Relaxed structures: LaLuO3

In LaLuO3, every La atom was replaced by Al, Sc or Y. Each began in the structure of LaLuO3, and the atoms and the lattice relaxed within its symmetry.

AlLuO3 (P3m1), relaxed in PBE (VASP):
{"group": "P3m1", "cell": {"a": 3.255, "c": 6.644}, "sites": [["Al", "1a", 0, 0, 0.6568], ["Lu", "1c", "2/3", "1/3", 0.1954], ["O", "1a", 0, 0, 0.3914], ["O", "1b", "1/3", "2/3", 0.0512], ["O", "1c", "2/3", "1/3", 0.7052]]}

YLuO3 (P3m1), held on the lattice of LaLuO3, relaxed in PBE (VASP) (doubtful):
{"group": "P3m1", "cell": {"a": 3.764, "c": 5.996}, "sites": [["Lu", "1c", "2/3", "1/3", 0.2668], ["O", "1a", 0, 0, 0.346], ["O", "1b", "1/3", "2/3", 0.9945], ["O", "1c", "2/3", "1/3", 0.6384], ["Y", "1a", 0, 0, 0.7544]]}
